Crystal record: RuCoIrPtSi8 (Pmm2)

RuCoIrPtSi8 was modelled from RuCo2NiSi8 (Pmmm; itself made from NiSi2 by substitution) by replacing 50% of the Co by Ir in an ordered pattern, then replacing Ni by Pt.

The DFT code relaxed the cell in PBEsol, with the DFT code's soft PAW datasets, plane waves to 420 eV, Gaussian smearing of 0.1 eV.

Computing times, on virtual CPUs of a shared Intel Xeon (Granite Rapids) server
Method | k-points | One run
PBEsol | 8×5×4 | 3 min on 1 CPU
r2SCAN | 8×5×4 | 1.8 min on 1 CPU
One run is the wall time to compute the 12-atom cell from scratch, at fixed geometry with those k-points, plus any analysis of its bands, orbitals and charges, which differs between methods.

A machine-learned potential finds that this structure, once disturbed, distorts and gains at least 11 meV per atom. The density of states is a broadened average over interpolated bands, and can be 20% or more from the value at the Fermi level itself. The properties listed below are for a state with no moment on Co.

Formation energy (eV/atom): PBEsol gives −0.508
Volume per atom (Å³): PBEsol gives 14.50
Density of states within 0.4 eV of E_F (states/eV per atom): PBEsol gives 0.32

It has no band gap in PBEsol. The machine-learned potential SevenNet-0 has no result, as it relaxes the parent to another structure.

The crystal is orthorhombic, Pmm2 (No. 25), with a = 3.857 Å, b = 5.931 Å, c = 7.609 Å. Its sites are Si 2g (0, 0.234, 0.012), 2g (0, 0.243, 0.489), 2h (1/2, 0.258, 0.742), 2h (1/2, 0.211, 0.257); Ir 1a (0, 0, 0.751); Co 1a (0, 0, 0.250); Pt 1d (1/2, 1/2, 0.018); Ru 1d (1/2, 1/2, 0.482).